Relaxed structures: AuCu5Sn6

Biaxial strain was applied to AuCu5Sn6 in the (010) plane. Positive strain is tensile. Indices refer to the conventional cell of the ordered crystal (C2/m). On the hexagonal axes of the simpler crystal in which Cu and Au aren't told apart, (010) is of the type {11-20}. The atoms and the rest of the lattice relaxed, so that the only stress is the imposed one.

AuCu5Sn6 (C2/m), -3% biaxial strain in the (010) plane, relaxed in PBE (VASP):
{"group": "C2/m", "cell": {"a": 12.276, "b": 4.359, "c": 8.767, "beta": 90.39}, "sites": [["Au", "2d", 0, 0.5, 0.5], ["Cu", "2a", 0, 0, 0], ["Cu", "4i", 0.1645, 0, 0.1656], ["Cu", "4i", 0.1688, 0.5, 0.6792], ["Sn", "4i", 0.0315, 0.5, 0.1814], ["Sn", "4i", 0.1457, 0, 0.479], ["Sn", "4i", 0.1986, 0, 0.8589]]}

AuCu5Sn6 (C2/m), -1.5% biaxial strain in the (010) plane, relaxed in PBE (VASP):
{"group": "C2/m", "cell": {"a": 12.466, "b": 4.282, "c": 8.902, "beta": 90.39}, "sites": [["Au", "2d", 0, 0.5, 0.5], ["Cu", "2a", 0, 0, 0], ["Cu", "4i", 0.1649, 0, 0.1652], ["Cu", "4i", 0.1689, 0.5, 0.6783], ["Sn", "4i", 0.0297, 0.5, 0.1843], ["Sn", "4i", 0.1467, 0, 0.4757], ["Sn", "4i", 0.1969, 0, 0.8614]]}

AuCu5Sn6 (C2/m), +1.5% biaxial strain in the (010) plane, relaxed in PBE (VASP):
{"group": "C2/m", "cell": {"a": 12.846, "b": 4.148, "c": 9.173, "beta": 90.39}, "sites": [["Au", "2d", 0, 0.5, 0.5], ["Cu", "2a", 0, 0, 0], ["Cu", "4i", 0.1656, 0, 0.1653], ["Cu", "4i", 0.1685, 0.5, 0.6769], ["Sn", "4i", 0.0265, 0.5, 0.1899], ["Sn", "4i", 0.1489, 0, 0.4684], ["Sn", "4i", 0.1936, 0, 0.8677]]}

AuCu5Sn6 (C2/m), +3% biaxial strain in the (010) plane, relaxed in PBE (VASP):
{"group": "C2/m", "cell": {"a": 13.036, "b": 4.082, "c": 9.309, "beta": 90.39}, "sites": [["Au", "2d", 0, 0.5, 0.5], ["Cu", "2a", 0, 0, 0], ["Cu", "4i", 0.1659, 0, 0.1653], ["Cu", "4i", 0.1683, 0.5, 0.6761], ["Sn", "4i", 0.0251, 0.5, 0.1926], ["Sn", "4i", 0.1498, 0, 0.465], ["Sn", "4i", 0.1921, 0, 0.8704]]}

AuCu5Sn6 (C2/m), +3% biaxial strain in the (010) plane, other dimensions held, relaxed in PBE (VASP):
{"group": "C2/m", "cell": {"a": 13.036, "b": 4.216, "c": 9.309, "beta": 90.39}, "sites": [["Au", "2d", 0, 0.5, 0.5], ["Cu", "2a", 0, 0, 0], ["Cu", "4i", 0.1657, 0, 0.1648], ["Cu", "4i", 0.1689, 0.5, 0.6766], ["Sn", "4i", 0.0265, 0.5, 0.1898], ["Sn", "4i", 0.1482, 0, 0.4682], ["Sn", "4i", 0.1936, 0, 0.8671]]}
